Relaxed structures: Sc8GeAs5

In Sc8GeAs5, one Sc atom in 16 (site 2 of 2) was replaced by Y, Nb or Lu. All runs used one cell of 28 atoms, in which the atoms and the lattice relaxed.

Y substituting for Sc (site 2 of 2) in Sc8GeAs5 (I-4), 1 in 16, relaxed in r2SCAN:
28
Lattice="-0.0049 0.0059 8.1984 -0.0093 8.218 0.0059 -8.2196 0.0093 0.0049" pbc="T T T"
Ge -8.167 8.215 0.023
Sc -7.668 2.635 0.466
Sc -0.572 5.599 0.465
As -2.064 3.133 1.03
As -6.169 5.14 1.029
Sc -4.695 2.653 1.619
Sc -3.555 5.604 1.608
As -4.115 0.009 2.1
Sc -1.448 0.557 2.514
Sc -6.747 7.669 2.529
As -7.192 2.07 3.078
As -1.025 6.166 3.08
Sc -1.493 3.558 3.635
Sc -6.74 4.687 3.644
Ge -4.119 4.115 4.101
Sc -4.685 1.495 4.58
Sc -3.553 6.739 4.573
As -2.049 1.049 5.061
As -6.171 7.194 5.132
Sc -7.669 1.49 5.694
Sc -0.557 6.737 5.687
As -0.013 4.111 6.141
Sc -2.638 3.563 6.58
Sc -5.614 4.674 6.608
As -5.19 2.072 7.187
As -3.111 6.11 7.172
Sc -5.611 7.635 7.743
Y -2.642 0.585 7.75

Y substituting for Sc (site 2 of 2) in Sc8GeAs5 (I-4), 1 in 16, relaxed in PBEsol:
28
Lattice="-0.005 0.0053 8.1158 -0.0083 8.1264 0.0053 -8.1269 0.0083 0.005" pbc="T T T"
Ge -8.07 8.122 0.021
Sc -7.574 2.618 0.459
Sc -0.573 5.525 0.455
As -2.041 3.097 1.023
As -6.099 5.083 1.022
Sc -4.646 2.621 1.6
Sc -3.508 5.54 1.593
As -4.07 0.008 2.079
Sc -1.435 0.564 2.478
Sc -6.671 7.573 2.499
As -7.11 2.045 3.048
As -1.017 6.102 3.047
Sc -1.462 3.511 3.605
Sc -6.677 4.643 3.615
Ge -4.072 4.069 4.059
Sc -4.642 1.467 4.527
Sc -3.505 6.675 4.52
As -2.024 1.036 5.008
As -6.103 7.113 5.084
Sc -7.574 1.471 5.642
Sc -0.562 6.664 5.636
As -0.014 4.065 6.082
Sc -2.613 3.507 6.513
Sc -5.548 4.629 6.539
As -5.135 2.048 7.111
As -3.072 6.037 7.096
Y -2.617 0.579 7.673
Sc -5.529 7.542 7.673

Y substituting for Sc (site 2 of 2) in Sc8GeAs5 (I-4), 1 in 16, relaxed in HSE06:
28
Lattice="-0.0054 0.0061 8.1634 -0.0089 8.2121 0.0061 -8.2155 0.0089 0.0054" pbc="T T T"
Ge -8.161 8.207 0.017
Sc -7.667 2.639 0.461
Sc -0.574 5.59 0.462
As -2.065 3.123 1.024
As -6.164 5.144 1.026
Sc -4.695 2.653 1.614
Sc -3.554 5.6 1.601
As -4.112 0.009 2.098
Sc -1.44 0.551 2.507
Sc -6.748 7.671 2.525
As -7.182 2.072 3.059
As -1.032 6.158 3.062
Sc -1.486 3.554 3.613
Sc -6.744 4.686 3.627
Ge -4.118 4.112 4.086
Sc -4.677 1.483 4.572
Sc -3.556 6.743 4.566
As -2.047 1.055 5.04
As -6.168 7.183 5.112
Sc -7.673 1.483 5.657
Sc -0.553 6.742 5.652
As -0.011 4.109 6.111
Sc -2.637 3.558 6.557
Sc -5.608 4.667 6.586
As -3.102 6.101 7.145
As -5.194 2.071 7.161
Y -2.65 0.581 7.717
Sc -5.595 7.632 7.709

Nb substituting for Sc (site 2 of 2) in Sc8GeAs5 (I-4), 1 in 16, relaxed in r2SCAN:
28
Lattice="0 -0.0011 8.1368 0.0021 8.1479 -0.0011 -8.1496 -0.0021 0" pbc="T T T"
Sc -7.597 2.589 0.436
Sc -0.581 5.577 0.458
As -2.035 3.002 1.041
As -6.113 5.107 1.019
Sc -4.627 2.611 1.585
Sc -3.498 5.559 1.569
As -4.104 0.006 1.985
Sc -1.509 0.528 2.416
Sc -6.696 7.592 2.45
As -7.145 2.039 3.054
As -1.03 6.086 3.061
Sc -1.478 3.476 3.628
Sc -6.669 4.637 3.615
Ge -4.076 4.07 4.083
Sc -4.625 1.453 4.543
Sc -3.514 6.684 4.556
As -2.037 0.979 5.093
As -6.119 7.143 5.058
Sc -7.622 1.47 5.663
Sc -0.574 6.694 5.667
As -8.125 4.078 6.117
Sc -2.58 3.443 6.594
Sc -5.506 4.648 6.561
As -5.046 2.067 7.129
As -3.021 6.119 7.123
Nb -2.638 0.593 7.719
Sc -5.49 7.629 7.653
Ge -0.013 0 8.097

Nb substituting for Sc (site 2 of 2) in Sc8GeAs5 (I-4), 1 in 16, relaxed in PBEsol:
28
Lattice="0.0025 -0.0029 8.0502 0.0036 8.059 -0.0029 -8.0609 -0.0036 -0.0025" pbc="T T T"
Sc -7.501 2.576 0.425
Sc -0.577 5.495 0.444
As -2.014 2.963 1.022
As -6.044 5.051 1.005
Sc -4.584 2.584 1.57
Sc -3.454 5.49 1.556
As -4.05 0.006 1.96
Sc -1.482 0.533 2.415
Sc -6.621 7.496 2.423
As -7.062 2.011 3.016
As -1.019 6.02 3.022
Sc -1.444 3.435 3.591
Sc -6.608 4.589 3.576
Ge -4.028 4.025 4.038
Sc -4.584 1.427 4.481
Sc -3.463 6.62 4.493
As -6.048 7.059 5.004
As -2.016 0.976 5.051
Sc -7.522 1.444 5.599
Sc -0.565 6.616 5.599
As -8.036 4.028 6.046
Sc -2.556 3.423 6.513
Sc -5.446 4.601 6.482
As -2.986 6.06 7.046
As -4.988 2.035 7.05
Nb -2.608 0.581 7.631
Sc -5.44 7.529 7.579
Ge -0.02 0.001 8.017

Nb substituting for Sc (site 2 of 2) in Sc8GeAs5 (I-4), 1 in 16, relaxed in HSE06:
28
Lattice="-0.004 0.0023 8.1156 -0.0019 8.1354 0.0023 -8.1404 0.0019 0.004" pbc="T T T"
Sc -7.594 2.586 0.437
Sc -0.582 5.57 0.464
As -2.035 2.984 1.045
As -6.109 5.106 1.023
Sc -4.622 2.613 1.583
Sc -3.497 5.558 1.561
As -4.107 0.012 1.971
Sc -1.515 0.521 2.408
Sc -6.699 7.586 2.448
As -7.14 2.039 3.05
As -1.038 6.073 3.057
Sc -1.477 3.467 3.624
Sc -6.667 4.631 3.609
Ge -4.075 4.065 4.079
Sc -4.617 1.447 4.54
Sc -3.517 6.678 4.554
As -6.117 7.137 5.045
As -2.036 0.973 5.082
Sc -7.619 1.473 5.651
Sc -0.578 6.687 5.653
As -8.117 4.077 6.111
Sc -2.58 3.441 6.585
Sc -5.499 4.651 6.553
As -5.033 2.077 7.114
As -3.013 6.12 7.109
Sc -5.485 7.631 7.632
Nb -2.659 0.612 7.707
Ge -0.021 0.003 8.068

Lu substituting for Sc (site 2 of 2) in Sc8GeAs5 (I-4), 1 in 16, relaxed in r2SCAN:
28
Lattice="-0.0014 0.0022 8.1799 -0.0047 8.2001 0.0022 -8.2011 0.0047 0.0014" pbc="T T T"
Ge -8.175 8.197 0.014
Sc -7.641 2.625 0.463
Sc -0.57 5.58 0.461
As -2.056 3.1 1.019
As -6.155 5.124 1.02
Sc -4.675 2.64 1.604
Sc -3.545 5.58 1.598
As -4.099 0.005 2.067
Sc -1.453 0.558 2.511
Sc -6.728 7.646 2.511
As -7.175 2.057 3.071
As -1.023 6.151 3.071
Sc -1.484 3.542 3.627
Sc -6.722 4.671 3.631
Ge -4.104 4.104 4.088
Sc -4.673 1.487 4.556
Sc -3.536 6.722 4.55
As -2.048 1.039 5.081
As -6.151 7.176 5.114
Sc -7.642 1.478 5.681
Sc -0.555 6.723 5.676
As -0.006 4.1 6.13
Sc -2.631 3.557 6.571
Sc -5.588 4.659 6.588
As -5.149 2.053 7.165
As -3.094 6.127 7.156
Lu -2.627 0.578 7.73
Sc -5.597 7.619 7.723

Lu substituting for Sc (site 2 of 2) in Sc8GeAs5 (I-4), 1 in 16, relaxed in PBEsol:
28
Lattice="-0.0018 0.002 8.0986 -0.004 8.1097 0.002 -8.1102 0.004 0.0018" pbc="T T T"
Ge -8.08 8.105 0.014
Sc -7.549 2.608 0.454
Sc -0.572 5.507 0.451
As -2.033 3.067 1.013
As -6.086 5.069 1.013
Sc -4.629 2.609 1.589
Sc -3.498 5.517 1.584
As -4.055 0.005 2.049
Sc -1.439 0.563 2.478
Sc -6.654 7.552 2.482
As -7.094 2.033 3.04
As -1.013 6.086 3.039
Sc -1.455 3.495 3.597
Sc -6.66 4.628 3.602
Ge -4.058 4.059 4.047
Sc -4.629 1.459 4.506
Sc -3.489 6.66 4.5
As -2.023 1.028 5.029
As -6.084 7.095 5.066
Sc -7.55 1.46 5.63
Sc -0.559 6.65 5.625
As -0.007 4.055 6.071
Sc -2.604 3.503 6.505
Sc -5.524 4.616 6.521
As -5.096 2.032 7.092
As -3.058 6.053 7.082
Lu -2.607 0.575 7.656
Sc -5.519 7.529 7.653

Lu substituting for Sc (site 2 of 2) in Sc8GeAs5 (I-4), 1 in 16, relaxed in HSE06:
28
Lattice="-0.0029 0.003 8.1498 -0.006 8.1992 0.003 -8.201 0.006 0.0029" pbc="T T T"
Ge -8.168 8.196 0.015
Sc -7.645 2.635 0.465
Sc -0.571 5.573 0.461
As -2.059 3.101 1.016
As -6.155 5.131 1.018
Sc -4.676 2.643 1.598
Sc -3.549 5.579 1.59
As -4.1 0.006 2.071
Sc -1.444 0.555 2.506
Sc -6.734 7.652 2.513
As -7.167 2.06 3.059
As -1.03 6.15 3.058
Sc -1.478 3.545 3.608
Sc -6.732 4.671 3.615
Ge -4.106 4.104 4.073
Sc -4.671 1.479 4.548
Sc -3.54 6.73 4.543
As -2.047 1.049 5.056
As -6.151 7.169 5.099
Sc -0.552 6.73 5.647
Sc -7.649 1.475 5.653
As -0.009 4.1 6.105
Sc -2.635 3.556 6.549
Sc -5.588 4.657 6.571
As -5.166 2.056 7.142
As -3.093 6.117 7.131
Lu -2.636 0.577 7.702
Sc -5.588 7.62 7.695
